Crystal record: Cd2Pb2SeTe3 (Amm2)

This crystal was modelled from Cd4SeTe3 (Amm2; itself made from CdTe by substitution) by replacing 50% of the Cd by Mg in an ordered pattern, then replacing Mg by Pb.

Method
VASP relaxed the cell in r2SCAN, with PBE PAW potentials (Se, Cd, Te, Pb_d), a 450 eV cutoff, Gaussian smearing of 0.02 eV. That geometry also served for the hybrid HSE06 (VASP). A copy was also relaxed with PBEsol (VASP).

Computing times, on virtual CPUs of a shared Intel Xeon server
Method | k-points | One run
r2SCAN (VASP) | 6×4×4 | 3.6 min on 6 CPUs
PBEsol (VASP) | 6×4×4 | 3.3 min on 1 CPU
r2SCAN+rVV10 (VASP) | 6×4×4 | 15 min on 2 CPUs
r2SCANh (VASP) | 3×2×2 | 2.4 min on 6 CPUs
HSE06 (VASP) | 3×2×2 | 3.5 min on 6 CPUs
HSE06+BSE (VASP) | 7×4×4 | 75 min on 16 CPUs
One run is the wall time to compute the 8-atom cell from scratch, at fixed geometry with those k-points, plus any analysis of its bands, orbitals and charges, which differs between methods. The time of a method with +BSE in its name includes its semilocal bands and screening, but not the run whose gap it borrows.

A machine-learned potential finds that this structure, once disturbed, distorts and gains at least 51 meV per atom. Spin-orbit coupling is left out of the properties listed below, though the crystal holds Pb and Te. Optical values are for the mean permittivity over polarisations, from direct transitions, broadened by 0.1 eV or more, and lack excitons, local fields and phonons. They have a k-mesh of their own (10×6×6), which can leave them a few per cent off. For HSE06 they come from the transitions of r2SCAN, all moved by the difference between the direct gaps, which can jump by a few tenths of an eV where that gap changes its k-point or its bands. The onset of absorption is not the band gap. In tests on known crystals, it was typically 23% too low in PBEsol and 8% too low in r2SCAN, but 9% too high with the hybrid HSE06. In tests on transparent crystals, the index at 589 nm was typically 11% too high in PBEsol and 6% too high in r2SCAN, and 3 or 4% off with the hybrid HSE06.

Properties
Band gap (eV): r2SCAN gives 0.63, HSE06 gives 0.93, PBEsol gives 0.30
Formation energy (eV/atom): r2SCAN gives −0.418, PBEsol gives −0.240
Volume per atom (Å³): r2SCAN gives 39.39, PBEsol gives 38.22
Onset of strong absorption (10 per μm), in eV: r2SCAN gives 1.98, HSE06 gives 2.20, PBEsol gives 1.66
Reflectance at 589 nm (%): r2SCAN gives 34.2, HSE06 gives 32.1, PBEsol gives 37.7

In r2SCAN the gap is indirect; the valence edge is mainly Te p; the conduction edge is mainly Cd s and Pb p.

Stability
At 0 K, the machine-learned potential MACE-MPA-0 finds it unstable against strain.

Structure
The crystal is orthorhombic (Amm2). Its primitive cell in extended XYZ format, in Å:
8
Lattice="4.82 0 0 0 4.6553 7.0226 0 -4.6553 7.0226" pbc="T T T"
Se 0 0 5.045
Cd 0 2.237 3.551
Cd 0 -2.237 3.551
Pb 2.41 0 6.826
Pb 2.41 0 0.027
Te 2.41 2.249 9.03
Te 0 0 12.098
Te 2.41 -2.249 9.03